Relaxed structures from a DFT study of Zr on Si's site in Si3N4 (P63/m)

They can include metastable forms and reference structures, such as a clean host or a free molecule. Learned potentials proposed many of the starting structures, and made any amorphous part.

A periodic cell (N96Si71Zr, charge -2), relaxed in r2SCAN:
168
Lattice="0 13.1731 0 11.4083 6.5866 0 -3.8028 6.5866 -11.6244" pbc="T T T"
N -2.372 8.49 -10.9
N 3.749 10.89 -10.891
N 1.009 10.974 -10.896
Si 5.346 11.54 -10.896
Si -2.176 11.734 -10.896
Si 2.418 11.992 -10.898
N 5.08 13.198 -10.901
N -2.266 13.463 -10.898
N 1.33 15.12 -10.906
Si -0.219 15.868 -10.91
Zr 7.057 15.88 -10.898
N 4.894 17.529 -10.898
N -2.794 17.605 -10.896
N -0.002 17.58 -10.903
N 7.631 17.868 -10.89
Si 1.589 18.249 -10.898
Si -1.386 18.625 -10.899
Si 6.205 18.711 -10.892
N 1.38 19.967 -10.893
N 5.186 21.738 -10.886
Si 3.57 22.368 -10.882
Si 5.186 14.396 -9.622
N 2.349 12.947 -9.453
Si 2.184 14.673 -9.459
N 2.443 17.817 -9.452
N -1.399 6.374 -9.426
Si -1.601 8.105 -9.448
N 0.002 8.782 -9.416
Si 0.203 10.494 -9.439
N 6.207 11.145 -9.436
N -1.364 11.23 -9.439
Si -2.399 14.358 -9.441
N -1.026 15.403 -9.449
N 3.733 15.37 -9.439
Si 4.011 17.055 -9.445
N 6.122 19.595 -9.408
Si 1.36 20.904 -9.432
Si 6.015 21.311 -9.42
N 2.79 21.875 -9.423
N 7.614 21.963 -9.44
Si 7.809 23.683 -9.44
N 6.521 15.247 -9.058
Si -1.376 5.433 -7.983
Si 3.589 9.247 -7.984
N 1.019 10.985 -7.986
N 3.785 10.953 -7.998
N 8.62 11.009 -7.986
Si -2.212 11.664 -7.99
Si 5.367 11.674 -8.002
Si 2.423 12.01 -8
N -2.394 13.391 -7.999
N 5.12 13.354 -8.016
N 1.358 15.129 -8.002
Si -0.203 15.861 -8.011
N 0.013 17.572 -7.988
N 4.81 17.592 -7.991
Si 1.605 18.243 -7.99
Si 6.215 18.604 -7.984
N 1.399 19.96 -7.975
N 5.182 21.749 -7.967
N -2.38 8.58 -7.948
N 7.607 17.571 -7.947
Si 7.428 15.836 -7.839
Si 5.199 14.307 -6.59
Si 2.23 14.687 -6.568
N -1.024 15.353 -6.584
N 3.816 15.364 -6.554
N -1.4 6.379 -6.525
Si 1.386 7.737 -6.526
Si -1.569 8.105 -6.513
N 2.793 8.744 -6.529
N 0.018 8.783 -6.506
Si 0.208 10.502 -6.535
Si 7.804 10.507 -6.539
N -1.373 11.214 -6.532
N 6.221 11.201 -6.545
N 2.377 12.959 -6.548
Si 4.021 17.073 -6.542
N 2.437 17.789 -6.536
N 6.193 19.554 -6.527
Si 8.985 20.916 -6.534
Si 6.018 21.28 -6.526
N 7.606 21.96 -6.536
N 6.604 15.328 -6.414
Si -0.195 15.839 -5.156
N 0.008 4.387 -5.105
Si 1.598 5.063 -5.085
Si -1.378 5.425 -5.079
N 1.414 6.788 -5.074
N 5.183 8.555 -5.075
Si 3.6 9.258 -5.086
N 1.016 10.998 -5.081
N 3.801 10.972 -5.096
N 8.619 11.005 -5.087
Si 5.392 11.658 -5.095
Si 2.421 12.015 -5.097
N 5.205 13.374 -5.094
N 9.004 15.15 -5.058
N 1.398 15.15 -5.123
N 4.823 17.584 -5.087
N 7.61 17.56 -5.051
Si 9.197 18.252 -5.074
Si 6.227 18.6 -5.077
N 9.004 19.969 -5.085
Si 7.411 15.84 -5.012
N -1.005 15.333 -3.756
N 2.398 12.966 -3.65
Si 2.233 14.693 -3.665
N 3.821 15.367 -3.662
N 2.436 4.622 -3.631
N 6.18 6.374 -3.628
Si 1.385 7.745 -3.627
Si 6.024 8.1 -3.623
N 0.008 8.786 -3.616
N 2.781 8.77 -3.64
N 7.61 8.782 -3.634
Si 0.201 10.508 -3.627
Si 7.815 10.493 -3.632
N 6.228 11.201 -3.639
N 10.003 12.967 -3.629
Si 5.19 14.319 -3.646
Si 9.828 14.693 -3.614
N 6.598 15.325 -3.585
Si 4.02 17.082 -3.634
N 10.029 17.795 -3.623
Si 8.997 20.9 -3.588
Si -0.177 2.664 -2.331
N 0.004 4.398 -2.214
Si 1.594 5.073 -2.175
Si 6.227 5.425 -2.173
N 1.421 6.804 -2.17
N 5.156 8.54 -2.188
Si 3.597 9.275 -2.196
N 1.017 11.009 -2.181
N 3.812 10.984 -2.198
N 8.609 11.008 -2.183
Si 5.404 11.658 -2.183
Si 2.427 12.021 -2.192
Si 10.017 12.014 -2.175
N 5.198 13.373 -2.188
N 1.421 15.163 -2.227
N 8.99 15.165 -2.176
N 7.59 17.541 -2.158
N 4.824 17.573 -2.182
Si 9.171 18.264 -2.167
N 8.922 19.944 -2.162
Si 7.394 15.834 -2.146
N 10.315 8.672 -1.115
N 9.928 13.008 -0.752
N 3.805 15.368 -0.753
Si 4.008 3.906 -0.729
N 2.441 4.642 -0.727
N 6.152 6.361 -0.72
Si 1.406 7.774 -0.728
Si 5.984 8.087 -0.728
N 0.011 8.79 -0.72
N 2.778 8.818 -0.75
N 7.534 8.784 -0.742
Si 0.205 10.51 -0.727
Si 7.812 10.47 -0.728
N 6.243 11.23 -0.72
N 2.404 12.961 -0.748
Si 5.163 14.316 -0.732
Si 2.203 14.692 -0.727
Si 9.82 14.724 -0.726
N 6.593 15.286 -0.714
N 10.011 17.734 -0.732
Si 8.986 7.809 -0.555

A periodic cell (N96Si71Zr, charge -4), relaxed in r2SCAN:
168
Lattice="0 13.1731 0 11.4083 6.5866 0 -3.8028 6.5866 -11.6244" pbc="T T T"
N -3.272 6.723 -10.879
N 1.042 11.009 -10.905
N 3.838 11 -10.901
Si -2.235 11.646 -10.902
Si 5.442 11.721 -10.9
Si 2.442 12.021 -10.911
N -2.35 13.406 -10.907
N 5.162 13.449 -10.902
N 1.295 15.136 -10.921
Zr 7.601 15.15 -10.895
Si -0.276 15.975 -10.918
N -2.717 17.391 -10.901
N -0.07 17.642 -10.908
N 4.808 17.585 -10.9
N 7.656 17.576 -10.891
Si 1.496 18.259 -10.899
Si 6.291 18.519 -10.891
Si -1.821 18.951 -10.895
N 1.433 19.999 -10.893
N 5.179 21.721 -10.882
Si 3.602 22.447 -10.885
N 2.389 12.968 -9.46
Si -2.411 14.335 -9.461
Si 2.155 14.696 -9.49
N -1.031 15.369 -9.454
N 3.725 15.381 -9.453
Si 3.996 17.093 -9.458
N 2.41 17.806 -9.458
Si 7.831 23.657 -9.457
Si -1.672 8.194 -9.411
N 0.014 8.829 -9.385
N 2.785 8.766 -9.442
Si 0.219 10.516 -9.449
N 6.235 11.2 -9.441
N -1.336 11.261 -9.443
Si 5.114 14.355 -9.377
N 6.187 19.536 -9.447
Si 1.342 20.927 -9.441
Si 6.015 21.249 -9.439
N 7.594 21.937 -9.416
N -1.23 6.452 -9.345
N 6.392 15.394 -9.143
Si -1.337 5.46 -7.996
Si 3.592 9.244 -8
N 1.031 11.008 -7.985
N 3.804 10.955 -8.002
Si 5.392 11.64 -7.994
Si -2.21 11.65 -8.004
Si 2.435 12.013 -8.011
N 5.129 13.337 -7.951
N -2.393 13.381 -8.005
N 1.351 15.12 -8.023
Si -0.217 15.858 -8.024
N 0.022 17.555 -7.952
N 4.791 17.62 -7.993
Si 1.599 18.246 -8.002
Si 6.227 18.592 -8.002
N 1.447 19.972 -7.979
N 5.177 21.715 -7.985
N 8.643 24.185 -7.996
Si 7.396 15.843 -7.906
N 7.611 17.573 -7.931
N -2.429 8.578 -7.814
Si 7.836 10.51 -6.55
N 2.408 12.958 -6.563
Si 2.226 14.683 -6.601
N -1.023 15.347 -6.58
N 3.814 15.368 -6.568
Si 8.99 20.914 -6.562
N -1.374 6.366 -6.491
Si 1.389 7.737 -6.535
Si -1.576 8.088 -6.46
N 0.018 8.779 -6.491
N 2.795 8.754 -6.539
Si 0.218 10.494 -6.542
N -1.355 11.22 -6.539
N 6.24 11.197 -6.54
Si 5.201 14.329 -6.526
Si 4.016 17.087 -6.55
N 2.434 17.789 -6.538
N 6.202 19.553 -6.54
Si 6.025 21.275 -6.541
N 7.612 21.962 -6.538
N 6.59 15.346 -6.427
N 1.393 15.132 -5.174
N 0.017 4.375 -5.087
Si 1.601 5.06 -5.086
Si -1.362 5.417 -5.063
N 1.421 6.787 -5.082
N 5.184 8.55 -5.09
Si 3.601 9.257 -5.096
N 1.029 10.994 -5.088
N 3.814 10.967 -5.12
N 8.627 11.002 -5.081
Si 5.401 11.65 -5.087
Si 2.434 12.01 -5.11
N 5.221 13.369 -5.073
Si -0.191 15.83 -5.145
N 4.828 17.59 -5.096
N 7.62 17.558 -5.056
Si 9.208 18.241 -5.092
Si 6.237 18.598 -5.094
N 9.004 19.961 -5.113
N 9.002 15.139 -5.002
Si 7.418 15.836 -5.023
N 2.785 8.762 -3.654
N 2.426 12.954 -3.682
Si 2.23 14.677 -3.719
N -1.02 15.337 -3.741
N 3.825 15.367 -3.688
Si 8.995 20.915 -3.658
N 2.448 4.629 -3.639
N 6.2 6.378 -3.647
Si 1.388 7.737 -3.631
Si 6.019 8.102 -3.635
N 0.013 8.784 -3.611
N 7.606 8.783 -3.641
Si 0.23 10.506 -3.621
Si 7.816 10.502 -3.629
N 6.23 11.196 -3.637
N 10.015 12.956 -3.608
Si 5.197 14.324 -3.624
Si 9.835 14.679 -3.578
N 6.597 15.344 -3.587
Si 4.023 17.082 -3.641
N 10.049 17.794 -3.637
N 1.378 15.167 -2.365
Si -0.207 2.665 -2.264
N 0.007 4.394 -2.224
Si 1.594 5.059 -2.176
Si 6.239 5.431 -2.19
N 1.42 6.792 -2.187
N 5.151 8.534 -2.204
Si 3.583 9.274 -2.197
N 1.039 11.01 -2.177
N 3.819 10.971 -2.242
N 8.593 11.027 -2.182
Si 5.398 11.66 -2.172
Si 2.462 12.049 -2.177
Si 10.031 11.999 -2.153
N 5.248 13.385 -2.18
N 7.609 17.546 -2.174
N 4.835 17.599 -2.201
Si 9.196 18.231 -2.184
N 8.92 19.927 -2.232
N 8.983 15.129 -2.142
Si 7.398 15.833 -2.14
N 10.203 8.794 -1.027
Si 8.915 7.766 -0.802
N 2.772 8.785 -0.761
N 2.557 13.038 -0.826
Si 2.131 14.784 -0.767
N 3.818 15.415 -0.792
Si 4.023 3.929 -0.736
N 2.466 4.672 -0.736
N 6.189 6.384 -0.741
Si 1.394 7.747 -0.73
Si 5.954 8.111 -0.728
N -0.011 8.761 -0.746
N 7.525 8.794 -0.744
Si 0.225 10.482 -0.718
Si 7.796 10.505 -0.717
N 6.21 11.218 -0.718
N 9.991 12.945 -0.708
Si 5.147 14.341 -0.72
Si 9.819 14.659 -0.698
N 6.587 15.355 -0.701
N 10.04 17.792 -0.736

A periodic cell (N96Si71Zr, charge -3, atomic moments summing to 0.5 μB), relaxed in r2SCAN:
168
Lattice="0 13.1731 0 11.4083 6.5866 0 -3.8028 6.5866 -11.6244" pbc="T T T"
N 1.032 10.988 -10.907
N 3.824 10.991 -10.903
Si -2.217 11.664 -10.909
Si 5.421 11.695 -10.899
Si 2.424 12.007 -10.913
N -2.354 13.416 -10.91
N 5.23 13.437 -10.898
N 1.31 15.146 -10.925
Zr 7.6 15.34 -10.885
Si -0.261 15.964 -10.919
N -2.764 17.537 -10.898
N -0.076 17.65 -10.923
N 4.821 17.579 -10.903
N 7.657 17.599 -10.898
Si 1.514 18.255 -10.902
Si 6.28 18.55 -10.892
N 1.44 19.988 -10.913
N 5.179 21.729 -10.883
Si 3.591 22.435 -10.88
Si -1.637 18.922 -10.831
N -2.904 7.013 -10.451
N -0.059 8.776 -9.453
Si 0.187 10.469 -9.465
N 2.388 12.956 -9.469
Si -2.413 14.344 -9.462
Si 2.163 14.681 -9.493
N -1.028 15.379 -9.459
N 3.733 15.368 -9.463
Si 4.003 17.082 -9.459
N 2.412 17.789 -9.462
Si -1.701 7.968 -9.42
N 2.756 8.758 -9.444
N 6.231 11.207 -9.44
N -1.347 11.257 -9.45
Si 5.124 14.348 -9.378
N 6.196 19.546 -9.444
Si 1.31 20.896 -9.445
Si 6.02 21.265 -9.441
N 7.602 21.962 -9.43
Si 7.833 23.688 -9.449
N -0.974 19.532 -9.268
N 6.385 15.422 -9.158
Si 3.579 9.234 -8.004
N 3.797 10.947 -8.008
N 1.019 10.971 -8.007
Si 5.384 11.633 -7.99
Si -2.21 11.651 -8.009
Si 2.418 11.992 -8.022
N 5.144 13.336 -7.955
N -2.398 13.381 -8.012
N 1.359 15.084 -8.029
Si -0.201 15.82 -8.015
N 4.794 17.614 -7.995
Si 1.619 18.235 -7.994
Si 6.226 18.593 -8
N 1.488 19.961 -7.971
N 5.174 21.716 -7.989
N 8.655 24.191 -7.988
Si -1.282 5.398 -7.94
N -2.463 8.503 -7.888
Si 7.38 15.841 -7.894
N 0.062 17.499 -7.903
N 7.612 17.566 -7.932
Si 0.214 10.478 -6.553
N 2.402 12.939 -6.573
Si 2.23 14.664 -6.604
N -1.022 15.326 -6.578
N 3.815 15.357 -6.571
Si 8.984 20.908 -6.564
N -1.36 6.347 -6.475
Si 1.395 7.729 -6.538
Si -1.583 8.067 -6.499
N 0.009 8.762 -6.524
N 2.791 8.758 -6.534
Si 7.835 10.508 -6.546
N -1.36 11.205 -6.549
N 6.239 11.193 -6.54
Si 5.199 14.318 -6.525
Si 4.023 17.078 -6.547
N 2.446 17.781 -6.529
N 6.203 19.551 -6.541
Si 6.02 21.274 -6.543
N 7.61 21.96 -6.543
N 6.584 15.342 -6.429
N 1.394 15.127 -5.183
N 0.02 4.367 -5.071
Si 1.605 5.058 -5.085
N 1.424 6.785 -5.081
N 5.183 8.547 -5.09
Si 3.601 9.255 -5.095
N 1.027 10.983 -5.099
N 3.815 10.964 -5.114
N 8.628 10.995 -5.077
Si 5.402 11.644 -5.086
Si 2.432 12.001 -5.113
N 5.222 13.363 -5.073
Si -0.192 15.823 -5.149
N 4.835 17.582 -5.097
N 7.62 17.552 -5.058
Si 9.207 18.232 -5.098
Si 6.239 18.596 -5.094
N 8.999 19.951 -5.119
Si -1.36 5.408 -5.045
N 9.002 15.13 -5.037
Si 7.418 15.832 -5.026
N 2.42 12.955 -3.687
Si 2.237 14.679 -3.733
N -1.024 15.331 -3.74
N 3.83 15.366 -3.698
Si 8.989 20.906 -3.668
N 2.452 4.631 -3.637
N 6.201 6.378 -3.647
Si 1.392 7.739 -3.635
Si 6.017 8.1 -3.637
N 0.015 8.782 -3.622
N 2.789 8.765 -3.648
N 7.607 8.778 -3.641
Si 0.23 10.502 -3.631
Si 7.819 10.494 -3.627
N 6.235 11.194 -3.635
N 10.009 12.959 -3.603
Si 5.199 14.322 -3.627
Si 9.836 14.683 -3.599
N 6.605 15.334 -3.59
Si 4.026 17.082 -3.644
N 10.049 17.789 -3.643
N 1.395 15.184 -2.377
Si -0.194 2.662 -2.289
N 0.005 4.392 -2.215
Si 1.596 5.067 -2.181
Si 6.242 5.431 -2.193
N 1.412 6.8 -2.185
N 5.156 8.542 -2.202
Si 3.585 9.283 -2.194
N 1.037 11.015 -2.187
N 3.815 10.985 -2.226
N 8.608 11.007 -2.175
Si 5.4 11.658 -2.176
Si 10.031 12.004 -2.152
Si 2.45 12.059 -2.179
N 5.242 13.381 -2.183
N 8.994 15.14 -2.155
N 7.611 17.546 -2.175
N 4.84 17.598 -2.204
Si 9.196 18.228 -2.193
N 8.92 19.924 -2.238
Si 7.405 15.833 -2.146
N 10.282 8.711 -1.009
Si 8.931 7.741 -0.8
N 2.771 8.797 -0.755
N 2.465 13.054 -0.812
Si 2.15 14.83 -0.788
N 3.831 15.412 -0.812
Si 4.026 3.93 -0.746
N 2.472 4.683 -0.744
N 6.192 6.381 -0.738
Si 1.393 7.758 -0.732
Si 5.969 8.111 -0.734
N -0.002 8.787 -0.732
N 7.553 8.784 -0.741
Si 0.233 10.51 -0.721
Si 7.799 10.501 -0.717
N 6.212 11.204 -0.721
N 9.994 12.961 -0.713
Si 5.166 14.343 -0.73
Si 9.825 14.679 -0.703
N 6.598 15.35 -0.708
N 10.047 17.815 -0.736

A periodic cell (N96Si71Zr, charge -1, atomic moments summing to 0.6 μB), relaxed in r2SCAN:
168
Lattice="0 13.1731 0 11.4083 6.5866 0 -3.8028 6.5866 -11.6244" pbc="T T T"
N -2.37 8.49 -10.901
N 1.015 10.983 -10.901
N 3.789 10.968 -10.895
Si 5.386 11.637 -10.9
Si -2.17 11.744 -10.901
Si 2.409 12.008 -10.902
N 5.207 13.352 -10.903
N -2.281 13.47 -10.908
N 1.333 15.127 -10.909
Si -0.223 15.875 -10.912
Zr 7.093 15.898 -10.899
N 4.908 17.507 -10.899
N -2.792 17.613 -10.9
N 0.003 17.584 -10.905
N 7.638 17.862 -10.893
Si 1.595 18.251 -10.897
Si -1.38 18.629 -10.901
Si 6.208 18.712 -10.894
N 1.398 19.972 -10.891
N 5.187 21.762 -10.89
Si 3.588 22.429 -10.885
N -1.362 11.23 -9.45
N 2.368 12.956 -9.453
Si -2.406 14.366 -9.45
Si 2.172 14.68 -9.46
N -1.027 15.404 -9.452
N 3.743 15.359 -9.454
N 2.448 17.805 -9.454
N -1.395 6.376 -9.428
Si -1.596 8.104 -9.449
N 2.79 8.741 -9.437
N 0.004 8.785 -9.42
Si 0.204 10.496 -9.445
N 6.22 11.199 -9.437
Si 5.127 14.316 -9.43
Si 4.019 17.056 -9.442
N 6.117 19.6 -9.415
Si 1.374 20.917 -9.436
Si 6.011 21.319 -9.428
N 7.609 21.976 -9.442
Si 7.814 23.695 -9.444
N 6.452 15.273 -9.087
Si -1.374 5.435 -7.985
N -2.408 8.569 -7.963
Si 3.584 9.251 -7.986
N 1.016 10.992 -7.992
N 3.783 10.958 -7.995
Si 5.37 11.638 -7.981
Si -2.22 11.659 -8.007
Si 2.416 12.012 -7.997
N 5.107 13.329 -7.96
N -2.408 13.386 -8.017
N 1.362 15.136 -8.003
Si -0.206 15.866 -8.014
N 0.014 17.575 -7.99
N 4.808 17.59 -7.989
N 7.596 17.563 -7.967
Si 1.607 18.245 -7.995
Si 6.21 18.608 -7.989
N 1.413 19.965 -7.985
N 5.181 21.76 -7.973
N 8.622 24.183 -7.986
Si 7.4 15.832 -7.858
N -1.381 11.207 -6.55
Si 2.221 14.689 -6.562
N -1.026 15.35 -6.587
N 3.81 15.366 -6.552
Si 8.983 20.913 -6.559
N -1.402 6.382 -6.529
Si 1.38 7.739 -6.533
Si -1.582 8.107 -6.524
N 2.785 8.749 -6.534
N 0.008 8.783 -6.522
Si 0.204 10.501 -6.543
Si 7.813 10.504 -6.537
N 6.226 11.197 -6.532
N 2.379 12.963 -6.548
Si 5.185 14.312 -6.534
Si 4.014 17.08 -6.54
N 2.432 17.791 -6.537
N 6.188 19.555 -6.533
Si 6.016 21.282 -6.532
N 7.607 21.959 -6.54
N 6.596 15.319 -6.422
Si -0.201 15.842 -5.157
N 0.002 4.388 -5.101
Si 1.592 5.066 -5.086
Si -1.38 5.43 -5.082
N 1.409 6.79 -5.081
N 5.178 8.558 -5.082
Si 3.593 9.258 -5.09
N 1.014 11.001 -5.092
N 3.798 10.973 -5.096
N 8.62 11.005 -5.085
Si 5.389 11.65 -5.08
Si 2.418 12.017 -5.096
N 5.2 13.368 -5.07
N 8.998 15.15 -5.064
N 1.389 15.151 -5.118
N 4.817 17.583 -5.087
N 7.603 17.559 -5.064
Si 9.193 18.241 -5.096
Si 6.22 18.601 -5.083
N 8.998 19.961 -5.112
Si 7.407 15.839 -5.018
N -1.011 15.328 -3.751
Si 2.219 14.695 -3.658
N 2.427 4.62 -3.632
N 6.181 6.378 -3.634
Si 1.382 7.743 -3.631
Si 6.016 8.103 -3.632
N 0.007 8.786 -3.625
N 2.78 8.768 -3.642
N 7.606 8.782 -3.637
Si 0.207 10.505 -3.638
Si 7.814 10.497 -3.633
N 6.229 11.199 -3.63
N 2.396 12.97 -3.65
N 9.998 12.968 -3.63
Si 5.183 14.321 -3.625
Si 9.826 14.695 -3.62
N 6.591 15.328 -3.59
N 3.81 15.367 -3.65
Si 4.011 17.084 -3.634
N 10.03 17.79 -3.643
Si 8.987 20.904 -3.647
Si -0.204 2.661 -2.315
N -0.005 4.391 -2.2
Si 1.588 5.073 -2.176
Si 6.218 5.426 -2.183
N 1.409 6.803 -2.174
N 5.159 8.548 -2.191
Si 3.593 9.28 -2.199
N 1.017 11.011 -2.189
N 3.815 10.988 -2.198
N 8.611 11.005 -2.183
Si 5.407 11.659 -2.174
Si 2.428 12.023 -2.194
Si 10.015 12.021 -2.175
N 5.212 13.377 -2.171
N 1.394 15.153 -2.214
N 8.988 15.174 -2.18
Si 7.39 15.836 -2.152
N 7.584 17.544 -2.169
N 4.818 17.579 -2.185
Si 9.17 18.225 -2.194
N 8.908 19.918 -2.224
N 10.252 8.691 -1.089
Si 8.929 7.729 -0.751
N 2.778 8.819 -0.752
N 3.808 15.371 -0.752
Si 4.007 3.909 -0.732
N 2.44 4.644 -0.73
N 6.171 6.37 -0.729
Si 1.398 7.782 -0.738
Si 5.974 8.093 -0.732
N 0.004 8.804 -0.727
N 7.545 8.772 -0.733
Si 0.208 10.522 -0.732
Si 7.822 10.47 -0.731
N 6.249 11.217 -0.716
N 2.408 12.963 -0.749
N 9.922 13.013 -0.749
Si 5.176 14.329 -0.722
Si 2.208 14.69 -0.728
Si 9.815 14.733 -0.728
N 6.592 15.327 -0.706
N 10.022 17.787 -0.739

A periodic cell (N48Si35Zr, charge -4), relaxed in r2SCAN:
84
Lattice="3.8028 -6.5866 5.8122 -7.6055 0 5.8122 -3.8028 -6.5866 -5.8122" pbc="T T T"
N -2.824 -8.717 -2.221
N -6.314 -6.39 -2.199
N -2.399 -4.561 -2.17
Si -4.02 -3.941 -2.129
Si -6.239 -5.456 -0.752
Si -2.82 -9.656 -0.677
N -5.266 -8.539 -0.718
N -9.024 -6.781 -0.73
N -1.454 -6.741 -0.74
Si -1.591 -5.03 -0.733
N -4.808 -4.472 -0.672
N -1.433 -1.977 -0.736
Zr -0.61 -10.373 0.495
Si -6.019 -8.101 0.68
Si -9.015 -7.709 0.747
Si -1.403 -7.635 0.749
N -6.251 -6.364 0.743
N -2.425 -4.581 0.733
Si -4.038 -3.943 0.748
N -3.866 -2.234 0.723
Si -2.271 -1.562 0.74
N -7.65 -8.76 0.762
N -2.749 -8.716 0.844
N 0.043 -8.437 0.821
Si -2.435 -11.995 2.118
Si -5.365 -11.625 2.129
N -3.811 -10.947 2.115
N -0.01 -4.351 2.149
Si -3.634 -9.236 2.196
N -5.211 -8.518 2.189
N -8.994 -6.79 2.22
N -1.516 -6.719 2.225
Si -6.258 -5.442 2.191
Si 1.365 -5.41 2.203
Si -9.21 -5.051 2.158
Si -1.601 -5.01 2.203
N -7.601 -4.374 2.24
N -4.842 -4.439 2.192
Si -7.414 -2.666 2.203
Si 0.155 -2.627 2.205
N -1.45 -2.002 2.191
N -1.062 -11.1 2.401
N -6.08 -11.1 3.566
Si -7.763 -10.68 3.584
Si 1.526 -8.077 3.618
Si -1.412 -7.722 3.639
N 1.224 -6.407 3.585
N -2.48 -4.583 3.625
Si -4.04 -3.873 3.615
N -3.855 -2.18 3.583
N -6.609 -2.144 3.647
Si -5.2 -1.122 3.63
N -7.607 -8.875 3.7
N -0.051 -8.799 3.667
N -2.818 -8.744 3.658
Si -6.042 -8.136 3.655
Si -8.993 -7.794 3.669
N -6.23 -6.388 3.656
Si -2.23 -1.512 3.696
N -8.224 -11.809 4.726
N -0.035 -4.459 4.975
Si -5.397 -11.629 5.094
N -3.779 -10.966 5.07
Si -3.605 -9.263 5.099
N -5.164 -8.511 5.11
N -1.494 -6.782 5.095
Si -6.222 -5.389 5.083
Si -1.603 -5.024 5.056
N -7.605 -4.351 5.099
N -4.838 -4.357 5.055
Si -7.434 -2.624 5.094
Si 1.482 -5.39 5.17
N -6.123 -11.175 6.538
Si -1.409 -7.734 6.532
N -6.085 -6.275 6.527
N -2.455 -4.606 6.512
Si -4.028 -3.879 6.516
N -6.645 -2.112 6.543
N -2.804 -8.768 6.56
Si -5.98 -8.001 6.561
N 1.31 -6.476 6.563
N -4.827 -4.4 7.939
N -5.162 -8.51 8.009
N -1.456 -6.776 7.975

A periodic cell (N48Si35Zr), relaxed in HSE06:
84
Lattice="3.8028 -6.5866 5.8122 -7.6055 0 5.8122 -3.8028 -6.5866 -5.8122" pbc="T T T"
N -2.778 -8.759 -2.177
N -2.415 -4.592 -2.18
N -6.27 -6.441 -2.122
Si -4.029 -3.945 -2.08
N -1.168 -11.059 -0.994
Si -3.57 -9.291 -0.73
N -5.144 -8.56 -0.708
N -8.993 -6.807 -0.74
N -1.458 -6.756 -0.737
Si -6.216 -5.451 -0.7
Si -1.584 -5.032 -0.725
N -1.372 -1.955 -0.739
N -4.801 -4.452 -0.638
Zr -0.361 -10.482 0.731
N -2.686 -8.853 0.73
N -7.589 -8.78 0.715
N 0.05 -8.534 0.733
Si -5.999 -8.112 0.734
Si -8.969 -7.735 0.725
Si -1.387 -7.653 0.73
N -2.398 -4.579 0.74
N -3.788 -2.189 0.728
Si -2.195 -1.51 0.725
N -6.199 -6.394 0.751
Si -3.993 -3.908 0.767
Si -5.428 -11.666 2.168
N -3.848 -10.994 2.171
Si -3.576 -9.29 2.188
N -5.151 -8.555 2.179
N -8.989 -6.805 2.194
N -1.47 -6.76 2.199
Si -6.207 -5.439 2.191
Si 1.391 -5.413 2.161
Si -9.152 -5.081 2.195
Si -1.581 -5.037 2.194
N -7.572 -4.389 2.207
N -4.806 -4.423 2.192
N 0.012 -4.375 2.186
Si -7.378 -2.676 2.182
Si 0.224 -2.66 2.178
N -1.362 -1.957 2.184
Si -2.515 -12.077 2.251
N -1.168 -11.073 2.449
Si -7.826 -10.505 3.541
N -6.238 -11.214 3.626
N -7.593 -8.79 3.643
N -2.781 -8.766 3.633
N -0.017 -8.817 3.631
Si -5.997 -8.109 3.636
Si 1.576 -8.142 3.607
Si -8.979 -7.742 3.643
Si -1.383 -7.746 3.627
N -6.19 -6.385 3.64
N 1.318 -6.436 3.567
N -2.423 -4.597 3.639
Si -4.007 -3.91 3.623
N -6.574 -2.167 3.63
N -3.791 -2.211 3.617
Si -5.162 -1.163 3.626
Si -2.202 -1.552 3.652
Si 1.294 -5.488 5.011
Si -5.354 -11.674 5.065
N -3.773 -10.979 5.06
Si -3.577 -9.267 5.085
N -5.152 -8.546 5.085
N -1.406 -6.801 5.083
Si -6.211 -5.402 5.068
Si -1.617 -5.078 5.086
N -7.596 -4.371 5.087
N -4.823 -4.38 5.051
N -0.039 -4.407 5.086
Si -7.386 -2.654 5.081
N -6.113 -11.268 6.536
N -2.77 -8.772 6.538
Si -5.95 -8.019 6.531
Si -1.374 -7.75 6.534
N 1.428 -6.359 6.536
N -6.108 -6.309 6.516
N -2.452 -4.635 6.527
Si -4.016 -3.903 6.493
N -6.581 -2.154 6.536
N -4.822 -4.391 7.92
N -5.155 -8.549 7.98
N -1.399 -6.799 7.983
